Relaxed structures: NbPd3

In NbPd3, one Pd atom in 27 (site 2 of 2) was replaced by Si or Cr. All runs used one cell of 36 atoms, in which the atoms and the lattice relaxed.

Si substituting for Pd (site 2 of 2) in NbPd3 (I4/mmm), 1 in 27, relaxed in r2SCAN:
{"group": "I-4m2", "cell": {"a": 11.633, "c": 8.109}, "sites": [["Nb", "2d", 0, 0.5, 0.75], ["Nb", "8h", 0.1661, 0.3339, 0.25], ["Nb", "8i", 0, 0.1724, 0.7577], ["Pd", "2a", 0, 0, 0], ["Pd", "2c", 0, 0.5, 0.25], ["Pd", "8g", 0.1607, 0.1607, 0.5], ["Pd", "8g", 0.1687, 0.1687, 0], ["Pd", "8h", 0.1673, 0.3327, 0.75], ["Pd", "8i", 0, 0.1601, 0.2537], ["Pd", "8i", 0, 0.3324, 0.0014], ["Pd", "8i", 0, 0.334, 0.4992], ["Si", "2b", 0, 0, 0.5]]}

Si substituting for Pd (site 2 of 2) in NbPd3 (I4/mmm), 1 in 27, relaxed in PBEsol:
{"group": "I-4m2", "cell": {"a": 11.567, "c": 8.044}, "sites": [["Nb", "2d", 0, 0.5, 0.75], ["Nb", "8h", 0.1661, 0.3339, 0.25], ["Nb", "8i", 0, 0.1723, 0.7577], ["Pd", "2a", 0, 0, 0], ["Pd", "2c", 0, 0.5, 0.25], ["Pd", "8g", 0.1609, 0.1609, 0.5], ["Pd", "8g", 0.1686, 0.1686, 0], ["Pd", "8h", 0.1673, 0.3327, 0.75], ["Pd", "8i", 0, 0.1606, 0.253], ["Pd", "8i", 0, 0.3325, 0.0012], ["Pd", "8i", 0, 0.3338, 0.4991], ["Si", "2b", 0, 0, 0.5]]}

Cr substituting for Pd (site 2 of 2) in NbPd3 (I4/mmm), 1 in 27, spin-polarized, relaxed in r2SCAN:
{"group": "I-4m2", "cell": {"a": 11.691, "c": 8.054}, "sites": [["Cr", "2d", 0, 0.5, 0.75], ["Nb", "2a", 0, 0, 0], ["Nb", "8g", 0.1666, 0.1666, 0.5], ["Nb", "8i", 0, 0.3298, 0.0046], ["Pd", "2b", 0, 0, 0.5], ["Pd", "2c", 0, 0.5, 0.25], ["Pd", "8g", 0.1666, 0.1666, 0], ["Pd", "8h", 0.1651, 0.3349, 0.75], ["Pd", "8h", 0.1671, 0.3329, 0.25], ["Pd", "8i", 0, 0.1667, 0.7497], ["Pd", "8i", 0, 0.1668, 0.251], ["Pd", "8i", 0, 0.3368, 0.5022]]}

Cr substituting for Pd (site 2 of 2) in NbPd3 (I4/mmm), 1 in 27, spin-polarized, relaxed in PBEsol:
{"group": "I-4m2", "cell": {"a": 11.624, "c": 7.976}, "sites": [["Cr", "2b", 0, 0, 0.5], ["Nb", "2d", 0, 0.5, 0.75], ["Nb", "8h", 0.1666, 0.3334, 0.25], ["Nb", "8i", 0, 0.1693, 0.7528], ["Pd", "2a", 0, 0, 0], ["Pd", "2c", 0, 0.5, 0.25], ["Pd", "8g", 0.1651, 0.1651, 0.5], ["Pd", "8g", 0.167, 0.167, 0], ["Pd", "8h", 0.1666, 0.3334, 0.75], ["Pd", "8i", 0, 0.163, 0.2533], ["Pd", "8i", 0, 0.3328, 0.0009], ["Pd", "8i", 0, 0.3336, 0.4998]]}
